Relaxed structures: NbW2Si6

Films of NbW2Si6 were cut with (001), (100) or (110) faces. Each has the bulk's composition, and bare surfaces. Indices refer to the conventional cell of the ordered crystal (C2/m). On the tetragonal axes of the simpler crystal in which Nb and W aren't told apart, (001) is of the type {114}, (100) is of the type {112} and (110) is of the type {211}. The in-plane lattice was held at the bulk's, and all atoms relaxed.

The (100) surface of NbW2Si6 (C2/m), 11.9 Å film, relaxed in PBE (Quantum ESPRESSO):
18
Lattice="4.6016 0 0 0 4.5872 0 0 0 24.2886" pbc="T T F"
Si 0.633 2.294 6.387
W 0.073 0 7.309
Si 3.425 2.294 7.858
Si 2.339 0 8.413
Nb 1.143 2.294 9.162
Si 4.587 0 9.84
Si 3.441 2.294 10.479
W 2.27 0 11.138
Si 1.112 2.294 11.8
Si 4.57 0 12.489
W 3.412 2.294 13.15
Si 2.241 0 13.81
Si 1.095 2.294 14.449
Nb 4.539 0 15.127
Si 3.343 2.294 15.876
Si 2.257 0 16.43
W 1.008 2.294 16.979
Si 0.448 0 17.901

The (110) surface of NbW2Si6 (C2/m), 8.6 Å film, relaxed in PBE (Quantum ESPRESSO):
18
Lattice="4.6016 0.0004 0 -1.1732 6.3929 0 0 0 21.0948" pbc="T T F"
Si 1.088 0.062 6.484
W 3.432 0.958 7.158
Si 1.103 2.272 7.485
Si 3.47 3.408 7.934
Nb 1.146 4.794 8.317
Si 3.462 5.984 8.85
Si 2.278 0.862 9.385
W 0 2.081 9.882
Si 2.272 3.317 10.318
Si -0.017 4.532 10.777
W 2.255 5.769 11.213
Si 1.15 0.594 11.71
Si 3.394 1.865 12.245
Nb 1.109 3.056 12.778
Si 3.387 4.442 13.161
Si 1.152 5.577 13.61
W -0.004 0.498 13.937
Si 2.34 1.395 14.611
